Relaxed structures: MgCdSn2O6

Biaxial strain was applied to MgCdSn2O6 in the (0001) plane. Positive strain is tensile. The atoms and the rest of the lattice relaxed, so that the only stress is the imposed one.

MgCdSn2O6 (R3), -2% biaxial strain in the (0001) plane, relaxed in PBEsol (VASP):
{"group": "R3", "cell": {"a": 5.29, "c": 14.699}, "sites": [["Cd", "3a", 0, 0, 0.367], ["Mg", "3a", 0, 0, 0.6449], ["O", "9b", 0.0049, 0.314, 0.2439], ["O", "9b", 0.0265, 0.6254, 0.4173], ["Sn", "3a", 0, 0, 0.1536], ["Sn", "3a", 0, 0, 0.8507]]}

MgCdSn2O6 (R3), -1% biaxial strain in the (0001) plane, relaxed in PBEsol (VASP):
{"group": "R3", "cell": {"a": 5.344, "c": 14.56}, "sites": [["Cd", "3a", 0, 0, 0.6314], ["Mg", "3a", 0, 0, 0.3561], ["O", "9b", 0.0243, 0.3539, 0.4228], ["O", "9b", 0.0678, 0.7078, 0.9161], ["Sn", "3a", 0, 0, 0.1489], ["Sn", "3a", 0, 0, 0.8468]]}

MgCdSn2O6 (R3), +1% biaxial strain in the (0001) plane, relaxed in PBEsol (VASP):
{"group": "R3", "cell": {"a": 5.451, "c": 14.3}, "sites": [["Cd", "3a", 0, 0, 0.3716], ["Mg", "3a", 0, 0, 0.642], ["O", "9b", 0.0016, 0.3108, 0.2437], ["O", "9b", 0.0271, 0.6264, 0.417], ["Sn", "3a", 0, 0, 0.1524], ["Sn", "3a", 0, 0, 0.8517]]}

MgCdSn2O6 (R3), +2% biaxial strain in the (0001) plane, relaxed in PBEsol (VASP):
{"group": "R3", "cell": {"a": 5.505, "c": 14.177}, "sites": [["Cd", "3a", 0, 0, 0.627], ["Mg", "3a", 0, 0, 0.3589], ["O", "9b", 0.0239, 0.3567, 0.423], ["O", "9b", 0.0669, 0.7063, 0.9164], ["Sn", "3a", 0, 0, 0.1481], ["Sn", "3a", 0, 0, 0.8479]]}

MgCdSn2O6 (R3), +2% biaxial strain in the (0001) plane, other dimensions held, relaxed in PBEsol (VASP):
{"group": "R3", "cell": {"a": 5.505, "c": 14.429}, "sites": [["Cd", "3a", 0, 0, 0.6287], ["Mg", "3a", 0, 0, 0.3586], ["O", "9b", 0.0006, 0.3099, 0.7566], ["O", "9b", 0.0663, 0.7063, 0.9155], ["Sn", "3a", 0, 0, 0.149], ["Sn", "3a", 0, 0, 0.8473]]}
